Relaxed structures: Al2AsSb

In Al2AsSb, every Al atom was replaced by Ga or In. Each began in the structure of Al2AsSb, and the atoms and the lattice relaxed within its symmetry.

Al2AsSb (Pmm2), unstable to distortion according to a learned potential, relaxed in PBEsol (VASP):
{"group": "Pmm2", "cell": {"a": 4.782, "b": 5.372, "c": 3.162}, "sites": [["Al", "1a", 0, 0, 0.1361], ["Al", "1d", 0.5, 0.5, 0.7895], ["As", "1c", 0.5, 0, 0.7668], ["Sb", "1b", 0, 0.5, 0.3077]]}

Al2AsSb (Pmm2), unstable to distortion according to a learned potential, relaxed in LDA+SOC (our DFT code):
{"group": "Pmm2", "cell": {"a": 4.71, "b": 5.336, "c": 3.162}, "sites": [["Al", "1a", 0, 0, 0.1472], ["Al", "1d", 0.5, 0.5, 0.7827], ["As", "1c", 0.5, 0, 0.7695], ["Sb", "1b", 0, 0.5, 0.3006]]}

Ga2AsSb (Pmm2), unstable to distortion according to a learned potential, relaxed in PBEsol (VASP):
{"group": "Pmm2", "cell": {"a": 5.198, "b": 5.287, "c": 3.014}, "sites": [["As", "1c", 0.5, 0, 0.865], ["Ga", "1a", 0, 0, 0.0527], ["Ga", "1d", 0.5, 0.5, 0.7168], ["Sb", "1b", 0, 0.5, 0.3655]]}

In2AsSb (Pmm2), unstable to distortion according to a learned potential, relaxed in PBEsol (VASP):
{"group": "Pmm2", "cell": {"a": 5.506, "b": 5.676, "c": 3.145}, "sites": [["As", "1c", 0.5, 0, 0.8461], ["In", "1a", 0, 0, 0.068], ["In", "1d", 0.5, 0.5, 0.7337], ["Sb", "1b", 0, 0.5, 0.3522]]}

In2AsSb (Pmm2), unstable to distortion according to a learned potential, relaxed in LDA+SOC (our DFT code):
{"group": "Pmm2", "cell": {"a": 5.454, "b": 5.618, "c": 3.113}, "sites": [["As", "1c", 0.5, 0, 0.8494], ["In", "1a", 0, 0, 0.07], ["In", "1d", 0.5, 0.5, 0.7286], ["Sb", "1b", 0, 0.5, 0.3521]]}

Ga2AsSb (Pmm2), held on the lattice of Al2AsSb, relaxed in PBEsol (VASP):
{"group": "Pmm2", "cell": {"a": 4.783, "b": 5.37, "c": 3.164}, "sites": [["As", "1c", 0.5, 0, 0.7703], ["Ga", "1a", 0, 0, 0.131], ["Ga", "1d", 0.5, 0.5, 0.7846], ["Sb", "1b", 0, 0.5, 0.3141]]}
